Relaxed structures: WNb2VO8

A uniaxial stress strained WNb2VO8 along [100]. Positive strain is tensile. Indices refer to the conventional cell of the ordered crystal (Pm). The atoms and the rest of the lattice relaxed, so that the only stress is the imposed one.

WNb2VO8 (Pm), -3% uniaxial strain along [100], spin-polarized, relaxed in PBEsol:
{"group": "Pm", "cell": {"a": 4.673, "b": 2.868, "c": 9.811, "beta": 90.71}, "sites": [["Nb", "1a", 0.5076, 0, 0.7616], ["Nb", "1b", 0.9981, 0.5, 0.5], ["O", "1a", 0.2096, 0, 0.0984], ["O", "1a", 0.2287, 0, 0.5991], ["O", "1a", 0.7683, 0, 0.3936], ["O", "1a", 0.7951, 0, 0.9079], ["O", "1b", 0.2782, 0.5, 0.3442], ["O", "1b", 0.2797, 0.5, 0.8548], ["O", "1b", 0.7186, 0.5, 0.1477], ["O", "1b", 0.7224, 0.5, 0.653], ["V", "1b", 0.0002, 0.5, 0.0005], ["W", "1a", 0.4935, 0, 0.2393]]}

WNb2VO8 (Pm), -1.5% uniaxial strain along [100], spin-polarized, relaxed in PBEsol:
{"group": "Pm", "cell": {"a": 4.745, "b": 2.861, "c": 9.727, "beta": 90.72}, "sites": [["Nb", "1a", 0.5078, 0, 0.7616], ["Nb", "1b", 0.9978, 0.5, 0.4999], ["O", "1a", 0.2058, 0, 0.1005], ["O", "1a", 0.2229, 0, 0.6019], ["O", "1a", 0.7727, 0, 0.3913], ["O", "1a", 0.8002, 0, 0.9055], ["O", "1b", 0.2835, 0.5, 0.3466], ["O", "1b", 0.2855, 0.5, 0.8578], ["O", "1b", 0.7135, 0.5, 0.145], ["O", "1b", 0.7168, 0.5, 0.6504], ["V", "1b", 0.0002, 0.5, 0.0003], ["W", "1a", 0.4932, 0, 0.2391]]}

WNb2VO8 (Pm), +1.5% uniaxial strain along [100], spin-polarized, relaxed in PBEsol:
{"group": "Pm", "cell": {"a": 4.889, "b": 2.847, "c": 9.541, "beta": 90.74}, "sites": [["Nb", "1a", 0.508, 0, 0.7618], ["Nb", "1b", 0.9974, 0.5, 0.4998], ["O", "1a", 0.1998, 0, 0.1045], ["O", "1a", 0.2122, 0, 0.6076], ["O", "1a", 0.7805, 0, 0.3867], ["O", "1a", 0.809, 0, 0.9008], ["O", "1b", 0.2933, 0.5, 0.3516], ["O", "1b", 0.2956, 0.5, 0.8632], ["O", "1b", 0.7045, 0.5, 0.14], ["O", "1b", 0.7067, 0.5, 0.6454], ["V", "1b", 0.0004, 0.5, 0], ["W", "1a", 0.4926, 0, 0.2387]]}

WNb2VO8 (Pm), +3% uniaxial strain along [100], spin-polarized, relaxed in PBEsol:
{"group": "Pm", "cell": {"a": 4.962, "b": 2.84, "c": 9.445, "beta": 90.77}, "sites": [["Nb", "1a", 0.5083, 0, 0.7619], ["Nb", "1b", 0.9972, 0.5, 0.4998], ["O", "1a", 0.1977, 0, 0.1062], ["O", "1a", 0.2081, 0, 0.6099], ["O", "1a", 0.7835, 0, 0.3849], ["O", "1a", 0.8123, 0, 0.8988], ["O", "1b", 0.2972, 0.5, 0.3538], ["O", "1b", 0.2996, 0.5, 0.8654], ["O", "1b", 0.7006, 0.5, 0.1379], ["O", "1b", 0.7029, 0.5, 0.6432], ["V", "1b", 0.0005, 0.5, 0.9998], ["W", "1a", 0.4922, 0, 0.2386]]}

WNb2VO8 (Pm), +3% uniaxial strain along [100], other dimensions held, spin-polarized, relaxed in PBEsol:
{"group": "Pm", "cell": {"a": 4.962, "b": 2.853, "c": 9.638, "beta": 90.75}, "sites": [["Nb", "1a", 0.5093, 0, 0.7617], ["Nb", "1b", 0.9962, 0.5, 0.4999], ["O", "1a", 0.2035, 0, 0.105], ["O", "1a", 0.2107, 0, 0.6069], ["O", "1a", 0.7796, 0, 0.3871], ["O", "1a", 0.808, 0, 0.9007], ["O", "1b", 0.2934, 0.5, 0.3513], ["O", "1b", 0.2971, 0.5, 0.8619], ["O", "1b", 0.703, 0.5, 0.1415], ["O", "1b", 0.707, 0.5, 0.6453], ["V", "1b", 0.001, 0.5, 0.9997], ["W", "1a", 0.4914, 0, 0.239]]}
